Relaxed structures: SiP2

In SiP2, every Si atom was replaced by C or Sn. Each began in the structure of SiP2, and the atoms and the lattice relaxed within its symmetry.

SiP2 (Pa-3), relaxed in revTPSS (VASP):
{"group": "Pa-3", "cell": {"a": 5.69}, "sites": [["P", "8c", 0.1098, 0.6098, 0.8902], ["Si", "4a", 0, 0, 0]]}

SiP2 (Pa-3), relaxed in PBE+D3(BJ) (CP2K):
{"group": "Pa-3", "cell": {"a": 5.674}, "sites": [["P", "8c", 0.1098, 0.6098, 0.8902], ["Si", "4a", 0, 0, 0]]}

CP2 (Pa-3), unstable to distortion according to a learned potential, relaxed in PBEsol (VASP):
{"group": "Pa-3", "cell": {"a": 5.175}, "sites": [["C", "4a", 0, 0, 0], ["P", "8c", 0.1241, 0.6241, 0.8759]]}

CP2 (Pa-3), unstable to distortion according to a learned potential, relaxed in revTPSS (VASP):
{"group": "Pa-3", "cell": {"a": 5.194}, "sites": [["C", "4a", 0, 0, 0], ["P", "8c", 0.1235, 0.6235, 0.8765]]}

CP2 (Pa-3), unstable to distortion according to a learned potential, relaxed in PBE+D3(BJ) (CP2K):
{"group": "Pa-3", "cell": {"a": 5.188}, "sites": [["C", "4a", 0, 0, 0], ["P", "8c", 0.1235, 0.6235, 0.8765]]}

SnP2 (Pa-3), relaxed in revTPSS (VASP):
{"group": "Pa-3", "cell": {"a": 6.31}, "sites": [["P", "8c", 0.0983, 0.5983, 0.9017], ["Sn", "4a", 0, 0, 0]]}

SnP2 (Pa-3), relaxed in PBE+D3(BJ) (CP2K):
{"group": "Pa-3", "cell": {"a": 6.337}, "sites": [["P", "8c", 0.0977, 0.5977, 0.9023], ["Sn", "4a", 0, 0, 0]]}
